Relaxed structures: Ba2LuSbO6

One point defect at a time was put into Ba2LuSbO6: Sb vacancy; Sb-on-Lu antisite; He interstitial. The perfect cell has 40 atoms. Its lattice was held, and the atoms relaxed.

Ba2LuSbO6 (Fm-3m), relaxed in WC (SIESTA):
{"group": "Fm-3m", "cell": {"a": 8.375}, "sites": [["Ba", "8c", 0.25, 0.25, 0.25], ["Lu", "4a", 0, 0, 0], ["O", "24e", 0, 0, 0.2586], ["Sb", "4b", 0, 0, 0.5]]}

A neutral Sb vacancy in Ba2LuSbO6 (Fm-3m), 40-atom cell, spin-polarized, relaxed in r2SCAN (our DFT code):
{"group": "Pm-3m", "cell": {"a": 8.364}, "sites": [["Ba", "8g", 0.2588, 0.2588, 0.2588], ["Lu", "1a", 0, 0, 0], ["Lu", "3c", 0, 0.5, 0.5], ["O", "6e", 0, 0, 0.2627], ["O", "6f", 0.2435, 0.5, 0.5], ["O", "12h", 0, 0.238, 0.5], ["Sb", "3d", 0, 0, 0.5]]}

A neutral Sb vacancy in Ba2LuSbO6 (Fm-3m), 40-atom cell, spin-polarized, relaxed in PBEsol (our DFT code) (doubtful):
{"group": "Pm-3m", "cell": {"a": 8.333}, "sites": [["Ba", "8g", 0.2596, 0.2596, 0.2596], ["Lu", "1a", 0, 0, 0], ["Lu", "3c", 0, 0.5, 0.5], ["O", "6e", 0, 0, 0.2619], ["O", "6f", 0.2424, 0.5, 0.5], ["O", "12h", 0, 0.2397, 0.5], ["Sb", "3d", 0, 0, 0.5]]}

A neutral Sb-on-Lu antisite in Ba2LuSbO6 (Fm-3m), 40-atom cell, relaxed in r2SCAN (our DFT code):
{"group": "Pm-3m", "cell": {"a": 8.364}, "sites": [["Ba", "8g", 0.2504, 0.2504, 0.2504], ["Lu", "3c", 0, 0.5, 0.5], ["O", "6e", 0, 0, 0.2634], ["O", "6f", 0.2619, 0.5, 0.5], ["O", "12h", 0, 0.2389, 0.5], ["Sb", "1a", 0, 0, 0], ["Sb", "1b", 0.5, 0.5, 0.5], ["Sb", "3d", 0, 0, 0.5]]}

A neutral Sb-on-Lu antisite in Ba2LuSbO6 (Fm-3m), 40-atom cell, relaxed in PBEsol (our DFT code):
{"group": "Pm-3m", "cell": {"a": 8.333}, "sites": [["Ba", "8g", 0.2505, 0.2505, 0.2505], ["Lu", "3c", 0, 0.5, 0.5], ["O", "6e", 0, 0, 0.2619], ["O", "6f", 0.2607, 0.5, 0.5], ["O", "12h", 0, 0.2401, 0.5], ["Sb", "1a", 0, 0, 0], ["Sb", "1b", 0.5, 0.5, 0.5], ["Sb", "3d", 0, 0, 0.5]]}

A neutral Sb-on-Lu antisite in Ba2LuSbO6 (Fm-3m), 40-atom cell, relaxed in WC (SIESTA):
{"group": "Pm-3m", "cell": {"a": 8.375}, "sites": [["Ba", "8g", 0.2505, 0.2505, 0.2505], ["Lu", "3c", 0, 0.5, 0.5], ["O", "6e", 0, 0, 0.2604], ["O", "6f", 0.2588, 0.5, 0.5], ["O", "12h", 0, 0.2421, 0.5], ["Sb", "1a", 0, 0, 0], ["Sb", "1b", 0.5, 0.5, 0.5], ["Sb", "3d", 0, 0, 0.5]]}

A neutral He interstitial in Ba2LuSbO6 (Fm-3m), 40-atom cell, relaxed in r2SCAN (our DFT code):
{"group": "Cmmm", "cell": {"a": 11.829, "b": 11.829, "c": 8.364}, "sites": [["Ba", "4k", 0, 0, 0.227], ["Ba", "4l", 0, 0.5, 0.2543], ["Ba", "8m", 0.25, 0.25, 0.2526], ["He", "2d", 0, 0, 0.5], ["Lu", "4h", 0.2484, 0, 0.5], ["Lu", "4i", 0, 0.2532, 0], ["O", "8n", 0, 0.2506, 0.2611], ["O", "8o", 0.2489, 0, 0.2377], ["O", "8p", 0.1295, 0.1185, 0], ["O", "8p", 0.1315, 0.3808, 0], ["O", "8q", 0.1177, 0.3723, 0.5], ["O", "8q", 0.1245, 0.1379, 0.5], ["Sb", "4g", 0.2492, 0.5, 0], ["Sb", "4j", 0, 0.2513, 0.5]]}

A neutral He interstitial in Ba2LuSbO6 (Fm-3m), 40-atom cell, relaxed in PBEsol (our DFT code):
{"group": "Cmmm", "cell": {"a": 11.784, "b": 11.784, "c": 8.333}, "sites": [["Ba", "4k", 0, 0, 0.226], ["Ba", "4l", 0, 0.5, 0.2549], ["Ba", "8m", 0.25, 0.25, 0.253], ["He", "2d", 0, 0, 0.5], ["Lu", "4h", 0.2483, 0, 0.5], ["Lu", "4i", 0, 0.2533, 0], ["O", "8n", 0, 0.2505, 0.26], ["O", "8o", 0.2487, 0, 0.2389], ["O", "8p", 0.1284, 0.1188, 0], ["O", "8p", 0.1312, 0.38, 0], ["O", "8q", 0.118, 0.3732, 0.5], ["O", "8q", 0.1258, 0.1381, 0.5], ["Sb", "4g", 0.2493, 0.5, 0], ["Sb", "4j", 0, 0.2514, 0.5]]}
